Relaxed structures: Ta2VO6

Biaxial strain was applied to Ta2VO6 in the (001) plane. Positive strain is tensile. The atoms and the rest of the lattice relaxed, so that the only stress is the imposed one.

Ta2VO6 (P42/mnm), +1% biaxial strain in the (001) plane, spin-polarized, not the ground state, relaxed in r2SCAN (VASP):
{"group": "P4_2/mnm", "cell": {"a": 4.827, "c": 9.061}, "sites": [["O", "4f", 0.1878, 0.8122, 0.5], ["O", "8j", 0.2051, 0.7949, 0.1749], ["Ta", "4e", 0, 0, 0.3295], ["V", "2a", 0, 0, 0]]}

Ta2VO6 (P42/mnm), +1% biaxial strain in the (001) plane, spin-polarized, not the ground state, relaxed in PBEsol (VASP):
{"group": "P4_2/mnm", "cell": {"a": 4.813, "c": 8.913}, "sites": [["O", "4f", 0.1933, 0.8067, 0.5], ["O", "8j", 0.2042, 0.7958, 0.1699], ["Ta", "4e", 0, 0, 0.329], ["V", "2a", 0, 0, 0]]}

Ta2VO6 (P42/mnm), +2% biaxial strain in the (001) plane, spin-polarized, not the ground state, relaxed in r2SCAN (VASP):
{"group": "P4_2/mnm", "cell": {"a": 4.875, "c": 9.003}, "sites": [["O", "4f", 0.1867, 0.8133, 0.5], ["O", "8j", 0.2059, 0.7941, 0.1752], ["Ta", "4e", 0, 0, 0.3286], ["V", "2a", 0, 0, 0]]}

Ta2VO6 (P42/mnm), +2% biaxial strain in the (001) plane, spin-polarized, not the ground state, relaxed in PBEsol (VASP):
{"group": "P4_2/mnm", "cell": {"a": 4.86, "c": 8.847}, "sites": [["O", "4f", 0.1926, 0.8074, 0.5], ["O", "8j", 0.2051, 0.7949, 0.17], ["Ta", "4e", 0, 0, 0.3282], ["V", "2a", 0, 0, 0]]}

Ta2VO6 (P42/mnm), +3% biaxial strain in the (001) plane, spin-polarized, not the ground state, relaxed in r2SCAN (VASP):
{"group": "P4_2/mnm", "cell": {"a": 4.923, "c": 8.95}, "sites": [["O", "4f", 0.1855, 0.8145, 0.5], ["O", "8j", 0.2065, 0.7935, 0.1755], ["Ta", "4e", 0, 0, 0.3278], ["V", "2a", 0, 0, 0]]}

Ta2VO6 (P42/mnm), +3% biaxial strain in the (001) plane, spin-polarized, not the ground state, relaxed in PBEsol (VASP):
{"group": "P4_2/mnm", "cell": {"a": 4.908, "c": 8.783}, "sites": [["O", "4f", 0.1918, 0.8082, 0.5], ["O", "8j", 0.2058, 0.7942, 0.1702], ["Ta", "4e", 0, 0, 0.3275], ["V", "2a", 0, 0, 0]]}

Ta2VO6 (P42/mnm), +3% biaxial strain in the (001) plane, other dimensions held, spin-polarized, not the ground state, relaxed in r2SCAN (VASP):
{"group": "P4_2/mnm", "cell": {"a": 4.923, "c": 9.125}, "sites": [["O", "4f", 0.1838, 0.8162, 0.5], ["O", "8j", 0.2056, 0.7944, 0.1775], ["Ta", "4e", 0, 0, 0.3287], ["V", "2a", 0, 0, 0]]}

Ta2VO6 (P42/mnm), +3% biaxial strain in the (001) plane, other dimensions held, spin-polarized, not the ground state, relaxed in PBEsol (VASP):
{"group": "P4_2/mnm", "cell": {"a": 4.908, "c": 8.981}, "sites": [["O", "4f", 0.1881, 0.8119, 0.5], ["O", "8j", 0.2045, 0.7955, 0.1729], ["Ta", "4e", 0, 0, 0.3281], ["V", "2a", 0, 0, 0]]}
